Computed properties of La2CuTiO6 (Fm-3m)

The starting structure is that of La2CoTiO6 (Fm-3m), with Co replaced by Cu.

Method
PBEsol: plane-wave DFT (VASP), gave the structure
MACE-MPA-0: machine-learned potential, relaxed for itself

Computing times, on virtual CPUs of a shared server
Method | k-points | One run
PBEsol (VASP) | 7×7×7 | 2.9 min on 2 CPUs
MACE-MPA-0 | n/a | under 1 s on 1 CPU
One run is the wall time to compute the 10-atom cell from scratch, at fixed geometry with those k-points, plus any analysis of its bands, orbitals and charges, which differs between methods.

A machine-learned potential finds that this structure, once disturbed, distorts and gains at least 117 meV per atom. The density of states is a broadened average over interpolated bands, and can be 20% or more from the value at the Fermi level itself. PBEsol often misses the gap of magnetic compounds like this one. Bulk La2CuTiO6 was computed with parallel spins. At its relaxed geometry under PBEsol, one antiparallel start ends within 15 meV per magnetic atom, so the true order is left open.

Structure
Cubic, Fm-3m (No. 225), with a = 7.781 Å
O 24e (0, 0, 0.246)
Ti 4a (0, 0, 0)
Cu 4b (0, 0, 1/2)
La 8c (1/4, 1/4, 1/4)

Properties
Formation energy (eV/atom): PBEsol gives −2.806, MACE-MPA-0 gives −2.821
Spin moment per atom (μB): PBEsol gives 0.10
Volume per atom (Å³): PBEsol gives 11.78, MACE-MPA-0 gives 12.27
Bulk modulus (GPa): MACE-MPA-0 gives 183
Density of states at E_F (states/eV per atom): PBEsol gives 0.22

It has no band gap in PBEsol, and the states at the Fermi level are mainly Cu d and O p. Local-orbital RPBE in the program SIESTA disagrees on the density of states at E_F, giving 0.43 states/eV per atom.

Stability
At 0 K, MACE-MPA-0 finds it unstable, with imaginary vibration at the zone centre (down to 245i cm⁻¹).